Relaxed structures: NaGaH4

In NaGaH4, every Ga atom was replaced by Al, Sc or In. Each began in the structure of NaGaH4, and the atoms and the lattice relaxed within its symmetry.

NaGaH4 (Cmcm), relaxed in r2SCAN (our DFT code):
{"group": "Cmcm", "cell": {"a": 6.985, "b": 6.337, "c": 7.043}, "sites": [["Ga", "4c", 0, 0.3428, 0.75], ["H", "8f", 0, 0.1924, 0.5709], ["H", "8g", 0.1831, 0.4899, 0.75], ["Na", "4c", 0, 0.1545, 0.25]]}

NaGaH4 (Cmcm), relaxed in optB88-vdW (VASP):
{"group": "Cmcm", "cell": {"a": 6.948, "b": 6.375, "c": 7.012}, "sites": [["Ga", "4c", 0, 0.3439, 0.75], ["H", "8f", 0, 0.1933, 0.5683], ["H", "8g", 0.1858, 0.4914, 0.75], ["Na", "4c", 0, 0.1543, 0.25]]}

NaGaH4 (Cmcm), relaxed in GAM (VASP):
{"group": "Cmcm", "cell": {"a": 7.165, "b": 6.665, "c": 7.146}, "sites": [["Ga", "4c", 0, 0.3387, 0.75], ["H", "8f", 0, 0.1926, 0.5696], ["H", "8g", 0.1829, 0.4799, 0.75], ["Na", "4c", 0, 0.1515, 0.25]]}

NaGaH4 (Cmcm), relaxed in r2SCAN+D3(BJ) (our DFT code):
{"group": "Cmcm", "cell": {"a": 6.892, "b": 6.268, "c": 6.967}, "sites": [["Ga", "4c", 0, 0.3451, 0.75], ["H", "8f", 0, 0.193, 0.5695], ["H", "8g", 0.185, 0.4941, 0.75], ["Na", "4c", 0, 0.1533, 0.25]]}

NaGaH4 (Cmcm), relaxed in LDA (CP2K):
{"group": "Cmcm", "cell": {"a": 6.671, "b": 6.191, "c": 6.871}, "sites": [["Ga", "4c", 0, 0.336, 0.75], ["H", "8f", 0, 0.1826, 0.5673], ["H", "8g", 0.1908, 0.4869, 0.75], ["Na", "4c", 0, 0.1751, 0.25]]}

NaAlH4 (Cmcm), relaxed in PBEsol (our DFT code):
{"group": "Cmcm", "cell": {"a": 6.951, "b": 6.305, "c": 6.997}, "sites": [["Al", "4c", 0, 0.3583, 0.75], ["H", "8f", 0, 0.2013, 0.5647], ["H", "8g", 0.1889, 0.4857, 0.25], ["Na", "4c", 0, 0.1367, 0.25]]}

NaAlH4 (Cmcm), relaxed in optB88-vdW (VASP):
{"group": "Cmcm", "cell": {"a": 6.979, "b": 6.433, "c": 6.952}, "sites": [["Al", "4c", 0, 0.3539, 0.75], ["H", "8f", 0, 0.2019, 0.564], ["H", "8g", 0.1877, 0.4959, 0.25], ["Na", "4c", 0, 0.1372, 0.25]]}

NaAlH4 (Cmcm), relaxed in GAM (VASP):
{"group": "Cmcm", "cell": {"a": 7.154, "b": 6.787, "c": 7.038}, "sites": [["Al", "4c", 0, 0.3424, 0.75], ["H", "8f", 0, 0.1975, 0.567], ["H", "8g", 0.184, 0.4817, 0.75], ["Na", "4c", 0, 0.1363, 0.25]]}

NaAlH4 (Cmcm), relaxed in r2SCAN+D3(BJ) (our DFT code):
{"group": "Cmcm", "cell": {"a": 6.935, "b": 6.318, "c": 6.925}, "sites": [["Al", "4c", 0, 0.3569, 0.75], ["H", "8f", 0, 0.2021, 0.5645], ["H", "8g", 0.1876, 0.4897, 0.25], ["Na", "4c", 0, 0.1359, 0.25]]}

NaAlH4 (Cmcm), relaxed in LDA (CP2K):
{"group": "Cmcm", "cell": {"a": 6.701, "b": 6.245, "c": 6.813}, "sites": [["Al", "4c", 0, 0.3533, 0.75], ["H", "8f", 0, 0.1982, 0.5617], ["H", "8g", 0.1936, 0.4936, 0.25], ["Na", "4c", 0, 0.147, 0.25]]}

NaScH4 (Cmcm), unstable to distortion according to a learned potential, relaxed in PBEsol (our DFT code):
{"group": "Cmcm", "cell": {"a": 6.781, "b": 6.102, "c": 6.47}, "sites": [["H", "8f", 0, 0.3371, 0.0405], ["H", "8g", 0.2055, 0.1725, 0.75], ["Na", "4c", 0, 0.0831, 0.25], ["Sc", "4c", 0, 0.4275, 0.75]]}

NaScH4 (Cmcm), unstable to distortion according to a learned potential, relaxed in optB88-vdW (VASP):
{"group": "Cmcm", "cell": {"a": 6.938, "b": 6.115, "c": 6.507}, "sites": [["H", "8f", 0, 0.3362, 0.042], ["H", "8g", 0.2003, 0.1773, 0.75], ["Na", "4c", 0, 0.0822, 0.25], ["Sc", "4c", 0, 0.4249, 0.75]]}

NaScH4 (Cmcm), unstable to distortion according to a learned potential, relaxed in GAM (VASP):
{"group": "Cmcm", "cell": {"a": 7.559, "b": 6.394, "c": 6.504}, "sites": [["H", "8f", 0, 0.3469, 0.0518], ["H", "8g", 0.1797, 0.1912, 0.75], ["Na", "4c", 0, 0.0836, 0.25], ["Sc", "4c", 0, 0.4155, 0.75]]}

NaScH4 (Cmcm), unstable to distortion according to a learned potential, relaxed in r2SCAN+D3(BJ) (our DFT code):
{"group": "Cmcm", "cell": {"a": 6.845, "b": 6.074, "c": 6.471}, "sites": [["H", "8f", 0, 0.3357, 0.0407], ["H", "8g", 0.2027, 0.1768, 0.75], ["Na", "4c", 0, 0.0821, 0.25], ["Sc", "4c", 0, 0.4265, 0.75]]}

NaScH4 (Cmcm), unstable to distortion according to a learned potential, relaxed in LDA (CP2K) (doubtful: it relaxed to a cell whose proportions differ from the given one's by over 8%):
{"group": "Cmcm", "cell": {"a": 6.489, "b": 5.914, "c": 6.419}, "sites": [["H", "8f", 0, 0.3335, 0.0364], ["H", "8g", 0.213, 0.1636, 0.75], ["Na", "4c", 0, 0.0824, 0.25], ["Sc", "4c", 0, 0.4316, 0.75]]}

NaInH4 (Cmcm), relaxed in PBEsol (our DFT code):
{"group": "Cmcm", "cell": {"a": 7.238, "b": 6.64, "c": 7.25}, "sites": [["H", "8f", 0, 0.1863, 0.5583], ["H", "8g", 0.1967, 0.4903, 0.25], ["In", "4c", 0, 0.3514, 0.75], ["Na", "4c", 0, 0.1403, 0.25]]}

NaInH4 (Cmcm), relaxed in optB88-vdW (VASP):
{"group": "Cmcm", "cell": {"a": 7.265, "b": 6.793, "c": 7.191}, "sites": [["H", "8f", 0, 0.1926, 0.5548], ["H", "8g", 0.1983, 0.4925, 0.25], ["In", "4c", 0, 0.3542, 0.75], ["Na", "4c", 0, 0.1314, 0.25]]}

NaInH4 (Cmcm), relaxed in GAM (VASP) (doubtful: it relaxed to a cell whose proportions differ from the given one's by over 8%):
{"group": "Cmcm", "cell": {"a": 7.482, "b": 7.851, "c": 7.124}, "sites": [["H", "8f", 0, 0.1869, 0.5529], ["H", "8g", 0.1966, 0.4596, 0.75], ["In", "4c", 0, 0.3317, 0.75], ["Na", "4c", 0, 0.0997, 0.25]]}

NaInH4 (Cmcm), relaxed in r2SCAN+D3(BJ) (our DFT code):
{"group": "Cmcm", "cell": {"a": 7.23, "b": 6.659, "c": 7.174}, "sites": [["H", "8f", 0, 0.1918, 0.5565], ["H", "8g", 0.1967, 0.4878, 0.25], ["In", "4c", 0, 0.3556, 0.75], ["Na", "4c", 0, 0.1329, 0.25]]}

NaAlH4 (Cmcm), held on the lattice of NaGaH4, relaxed in r2SCAN (our DFT code):
{"group": "Cmcm", "cell": {"a": 6.986, "b": 6.335, "c": 7.044}, "sites": [["Al", "4c", 0, 0.355, 0.75], ["H", "8f", 0, 0.2013, 0.5666], ["H", "8g", 0.1864, 0.4918, 0.25], ["Na", "4c", 0, 0.138, 0.25]]}

NaAlH4 (Cmcm), held on the lattice of NaGaH4, relaxed in PBEsol (our DFT code):
{"group": "Cmcm", "cell": {"a": 6.92, "b": 6.28, "c": 7.062}, "sites": [["Al", "4c", 0, 0.3581, 0.75], ["H", "8f", 0, 0.2016, 0.5655], ["H", "8g", 0.1894, 0.4846, 0.25], ["Na", "4c", 0, 0.1376, 0.25]]}

NaAlH4 (Cmcm), held on the lattice of NaGaH4, relaxed in optB88-vdW (VASP):
{"group": "Cmcm", "cell": {"a": 6.949, "b": 6.374, "c": 7.012}, "sites": [["Al", "4c", 0, 0.3544, 0.75], ["H", "8f", 0, 0.202, 0.5648], ["H", "8g", 0.188, 0.4933, 0.25], ["Na", "4c", 0, 0.1387, 0.25]]}

NaAlH4 (Cmcm), held on the lattice of NaGaH4, relaxed in GAM (VASP):
{"group": "Cmcm", "cell": {"a": 7.163, "b": 6.662, "c": 7.146}, "sites": [["Al", "4c", 0, 0.3436, 0.75], ["H", "8f", 0, 0.1974, 0.5688], ["H", "8g", 0.1832, 0.4867, 0.75], ["Na", "4c", 0, 0.1412, 0.25]]}

NaAlH4 (Cmcm), held on the lattice of NaGaH4, relaxed in r2SCAN+D3(BJ) (our DFT code):
{"group": "Cmcm", "cell": {"a": 6.893, "b": 6.267, "c": 6.967}, "sites": [["Al", "4c", 0, 0.3576, 0.75], ["H", "8f", 0, 0.2026, 0.565], ["H", "8g", 0.1882, 0.4871, 0.25], ["Na", "4c", 0, 0.1364, 0.25]]}

NaAlH4 (Cmcm), held on the lattice of NaGaH4, relaxed in LDA (CP2K):
{"group": "Cmcm", "cell": {"a": 6.685, "b": 6.169, "c": 6.874}, "sites": [["Al", "4c", 0, 0.3571, 0.75], ["H", "8f", 0, 0.2012, 0.5624], ["H", "8g", 0.1938, 0.4877, 0.25], ["Na", "4c", 0, 0.1408, 0.25]]}
